InAlBi2 (R-3m)

This crystal was built from InAlSb2 (R-3m; itself made from InSb by substitution) by replacing Sb by Bi.

PBEsol: plane-wave DFT, gave the structure
PET-OMAD-S: machine-learned potential, relaxed for itself
r2SCAN: meta-GGA DFT, relaxed for itself

Computing times, on virtual CPUs of a shared Intel Xeon (Granite Rapids) server
Method | k-points | One run
PBEsol | 11×11×11 | 97 s on 1 CPU
r2SCAN | 11×11×11 | 82 s on 1 CPU
PET-OMAD-S | n/a | under 1 s on 1 CPU
One run is the wall time to compute the 4-atom cell from scratch, at fixed geometry with those k-points, plus any analysis of its bands, orbitals and charges, which differs between methods.

The density of states is a broadened average over interpolated bands, and can be 20% or more from the value at the Fermi level itself. The Fermi velocity is from interpolated bands, which at times puts it 10 to 20% too low.

The crystal is trigonal (R-3m). Its primitive cell in POSCAR format:
InAlBi2
1.0
-4.2309 0 0
2.1154 -3.6641 0
2.1154 1.2214 7.1604
Al In Bi
1 1 2
Direct
0 0.5 0.5
0 0 0
0.5171 0.7585 0.2756
0.4829 0.2415 0.7244

At 0 K, PBEsol finds no imaginary vibration at the zone centre, though PET-OMAD-S finds a vibration that is very soft or unstable. In PBEsol it is unstable against its elements.

Property | Method and value
Formation energy (eV/atom) | PBEsol gives 0.107, PET-OMAD-S gives 0.109
Volume per atom (Å³) | PBEsol gives 27.75, PET-OMAD-S gives 27.66, r2SCAN gives 28.45
Bulk modulus (GPa) | PET-OMAD-S gives 47
Density of states at E_F (states/eV per atom) | PBEsol gives 0.58, r2SCAN gives 0.57
Highest phonon at Γ (cm⁻¹) | PBEsol gives 186, PET-OMAD-S gives 182
Mean Fermi velocity (10⁵ m/s) | PBEsol gives 8.7, r2SCAN gives 8.6

It has no band gap in PBEsol, and the states at the Fermi level are mainly Bi p.